Relaxed structures: Ga4Al2PSb5

In Ga4Al2PSb5, one Ga atom in 12 (site 4 of 4) was replaced by Mg or Ge. All runs used one cell of 36 atoms, in which the atoms and the lattice relaxed.

Mg substituting for Ga (site 4 of 4) in Ga4Al2PSb5 (P3m1), 1 in 12, relaxed in r2SCAN (VASP):
{"group": "P31m", "cell": {"a": 7.359, "c": 21.214}, "sites": [["Al", "3c", 0, 0.3311, 0.1648], ["Al", "3c", 0, 0.3323, 0.8228], ["Ga", "1a", 0, 0, 0.3383], ["Ga", "1a", 0, 0, 0.992], ["Ga", "2b", "1/3", "2/3", 0.335], ["Ga", "2b", "1/3", "2/3", 0.6774], ["Ga", "2b", "1/3", "2/3", 0.9957], ["Ga", "3c", 0, 0.3379, 0.5064], ["Mg", "1a", 0, 0, 0.6833], ["P", "1a", 0, 0, 0.8002], ["P", "2b", "1/3", "2/3", 0.7905], ["Sb", "1a", 0, 0, 0.1178], ["Sb", "1a", 0, 0, 0.4635], ["Sb", "2b", "1/3", "2/3", 0.1207], ["Sb", "2b", "1/3", "2/3", 0.4598], ["Sb", "3c", 0, 0.3312, 0.2913], ["Sb", "3c", 0, 0.3369, 0.9501], ["Sb", "3c", 0, 0.3415, 0.6299]]}

Mg substituting for Ga (site 4 of 4) in Ga4Al2PSb5 (P3m1), 1 in 12, relaxed in PBEsol (VASP):
{"group": "P31m", "cell": {"a": 7.335, "c": 21.135}, "sites": [["Al", "3c", 0, 0.3302, 0.1648], ["Al", "3c", 0, 0.3336, 0.8222], ["Ga", "1a", 0, 0, 0.339], ["Ga", "1a", 0, 0, 0.9907], ["Ga", "2b", "1/3", "2/3", 0.335], ["Ga", "2b", "1/3", "2/3", 0.6771], ["Ga", "2b", "1/3", "2/3", 0.9956], ["Ga", "3c", 0, 0.338, 0.5067], ["Mg", "1a", 0, 0, 0.6849], ["P", "1a", 0, 0, 0.8022], ["P", "2b", "1/3", "2/3", 0.7903], ["Sb", "1a", 0, 0, 0.1166], ["Sb", "1a", 0, 0, 0.464], ["Sb", "2b", "1/3", "2/3", 0.1206], ["Sb", "2b", "1/3", "2/3", 0.4598], ["Sb", "3c", 0, 0.3306, 0.2914], ["Sb", "3c", 0, 0.3377, 0.9496], ["Sb", "3c", 0, 0.3406, 0.6303]]}

Ge substituting for Ga (site 4 of 4) in Ga4Al2PSb5 (P3m1), 1 in 12, spin-polarized, relaxed in r2SCAN (VASP):
{"group": "P31m", "cell": {"a": 7.387, "c": 21.019}, "sites": [["Al", "3c", 0, 0.334, 0.1643], ["Al", "3c", 0, 0.3342, 0.8208], ["Ga", "1a", 0, 0, 0.3366], ["Ga", "1a", 0, 0, 0.9938], ["Ga", "2b", "1/3", "2/3", 0.3365], ["Ga", "2b", "1/3", "2/3", 0.6804], ["Ga", "2b", "1/3", "2/3", 0.9924], ["Ga", "3c", 0, 0.3339, 0.5067], ["Ge", "1a", 0, 0, 0.6765], ["P", "1a", 0, 0, 0.7915], ["P", "2b", "1/3", "2/3", 0.7928], ["Sb", "1a", 0, 0, 0.1202], ["Sb", "1a", 0, 0, 0.4636], ["Sb", "2b", "1/3", "2/3", 0.1191], ["Sb", "2b", "1/3", "2/3", 0.4632], ["Sb", "3c", 0, 0.332, 0.9487], ["Sb", "3c", 0, 0.3335, 0.2923], ["Sb", "3c", 0, 0.3417, 0.6332]]}

Ge substituting for Ga (site 4 of 4) in Ga4Al2PSb5 (P3m1), 1 in 12, spin-polarized, relaxed in PBEsol (VASP):
{"group": "P31m", "cell": {"a": 7.369, "c": 20.923}, "sites": [["Al", "3c", 0, 0.334, 0.1642], ["Al", "3c", 0, 0.3343, 0.8201], ["Ga", "1a", 0, 0, 0.3362], ["Ga", "1a", 0, 0, 0.9933], ["Ga", "2b", "1/3", "2/3", 0.3366], ["Ga", "2b", "1/3", "2/3", 0.6811], ["Ga", "2b", "1/3", "2/3", 0.992], ["Ga", "3c", 0, 0.3334, 0.5069], ["Ge", "1a", 0, 0, 0.6768], ["P", "1a", 0, 0, 0.7916], ["P", "2b", "1/3", "2/3", 0.7935], ["Sb", "1a", 0, 0, 0.1198], ["Sb", "1a", 0, 0, 0.4635], ["Sb", "2b", "1/3", "2/3", 0.1188], ["Sb", "2b", "1/3", "2/3", 0.4635], ["Sb", "3c", 0, 0.3319, 0.9484], ["Sb", "3c", 0, 0.3337, 0.2925], ["Sb", "3c", 0, 0.3409, 0.6337]]}
